Relaxed structures: NiAl

Films of NiAl with (110) faces were cut to different thicknesses. Each has the bulk's composition, and bare surfaces. The in-plane lattice was held at the bulk's, and all atoms relaxed.

The (110) surface of NiAl (Pm-3m), 4.0 Å film, relaxed in PBEsol (VASP):
4
Lattice="2.8619 0 0 0 4.0473 0 0 0 15.0239" pbc="T T F"
Al 1.431 0 6.442
Ni 0 2.024 6.593
Ni 0 0 8.431
Al 1.431 2.024 8.582

The (110) surface of NiAl (Pm-3m), 16.2 Å film, relaxed in PBEsol (VASP):
16
Lattice="2.8619 0 0 0 4.0473 0 0 0 27.1671" pbc="T T F"
Al 1.431 0 6.421
Ni 0 2.024 6.605
Ni 0 0 8.543
Al 1.431 2.024 8.519
Ni 0 2.024 10.536
Al 1.431 0 10.553
Ni 0 0 12.57
Al 1.431 2.024 12.571
Al 1.431 0 14.597
Ni 0 2.024 14.597
Ni 0 0 16.631
Al 1.431 2.024 16.614
Al 1.431 0 18.648
Ni 0 2.024 18.625
Ni 0 0 20.562
Al 1.431 2.024 20.747
